Relaxed structures: Rh2NiAl4

Films of Rh2NiAl4 with (0001) faces were cut to different thicknesses. Each has the bulk's composition, and bare surfaces. Indices refer to the conventional cell of the ordered crystal (R-3m). The in-plane lattice was held at the bulk's, and all atoms relaxed.

The (0001) surface of Rh2NiAl4 (R-3m), 6.7 Å film, relaxed in r2SCAN:
7
Lattice="4.1393 0 0 -2.0696 3.5847 0 0 0 18.1673" pbc="T T F"
Al 2.07 1.195 6.634
Rh 0 0 7.527
Al 0 2.39 8.108
Ni 2.07 1.195 9.084
Al 0 0 10.059
Rh 0 2.39 10.641
Al 2.07 1.195 11.533

The (0001) surface of Rh2NiAl4 (R-3m), 6.7 Å film, relaxed in PBEsol:
7
Lattice="4.1344 0 0 -2.0672 3.5805 0 0 0 18.1673" pbc="T T F"
Al 2.067 1.193 6.624
Rh 0 0 7.516
Al 0 2.387 8.129
Ni 2.067 1.193 9.084
Al 0 0 10.038
Rh 0 2.387 10.651
Al 2.067 1.193 11.543

The (0001) surface of Rh2NiAl4 (R-3m), 13.3 Å film, relaxed in r2SCAN:
14
Lattice="4.1393 0 0 -2.0696 3.5847 0 0 0 24.8276" pbc="T T F"
Al 2.07 1.195 6.648
Rh 0 0 7.538
Al 0 2.39 8.075
Ni 2.07 1.195 9.129
Al 0 0 10.043
Rh 0 2.39 10.634
Al 2.07 1.195 11.675
Al 0 2.39 13.153
Rh 2.07 1.195 14.193
Al 0 0 14.785
Ni 0 2.39 15.699
Al 2.07 1.195 16.752
Rh 0 0 17.29
Al 0 2.39 18.18

The (0001) surface of Rh2NiAl4 (R-3m), 13.3 Å film, relaxed in PBEsol:
14
Lattice="4.1344 0 0 -2.0672 3.5805 0 0 0 24.8276" pbc="T T F"
Al 2.067 1.193 6.646
Rh 0 0 7.541
Al 0 2.387 8.091
Ni 2.067 1.193 9.133
Al 0 0 10.047
Rh 0 2.387 10.637
Al 2.067 1.193 11.675
Al 0 2.387 13.152
Rh 2.067 1.193 14.191
Al 0 0 14.78
Ni 0 2.387 15.694
Al 2.067 1.193 16.737
Rh 0 0 17.287
Al 0 2.387 18.182

The (0001) surface of Rh2NiAl4 (R-3m), 20.0 Å film, relaxed in r2SCAN:
21
Lattice="4.1393 0 0 -2.0696 3.5847 0 0 0 31.4879" pbc="T T F"
Al 2.07 1.195 6.639
Rh 0 0 7.533
Al 0 2.39 8.079
Ni 2.07 1.195 9.126
Al 0 0 10.038
Rh 0 2.39 10.632
Al 2.07 1.195 11.675
Al 0 2.39 13.161
Rh 2.07 1.195 14.189
Al 0 0 14.762
Ni 0 2.39 15.744
Al 2.07 1.195 16.726
Rh 0 0 17.299
Al 0 2.39 18.327
Al 0 0 19.813
Rh 0 2.39 20.856
Al 2.07 1.195 21.45
Ni 0 0 22.362
Al 0 2.39 23.409
Rh 2.07 1.195 23.955
Al 0 0 24.849

The (0001) surface of Rh2NiAl4 (R-3m), 20.0 Å film, relaxed in PBEsol:
21
Lattice="4.1344 0 0 -2.0672 3.5805 0 0 0 31.4879" pbc="T T F"
Al 2.067 1.193 6.644
Rh 0 0 7.543
Al 0 2.387 8.102
Ni 2.067 1.193 9.138
Al 0 0 10.049
Rh 0 2.387 10.642
Al 2.067 1.193 11.683
Al 0 2.387 13.167
Rh 2.067 1.193 14.194
Al 0 0 14.761
Ni 0 2.387 15.744
Al 2.067 1.193 16.726
Rh 0 0 17.294
Al 0 2.387 18.321
Al 0 0 19.805
Rh 0 2.387 20.846
Al 2.067 1.193 21.439
Ni 0 0 22.35
Al 0 2.387 23.386
Rh 2.067 1.193 23.945
Al 0 0 24.844
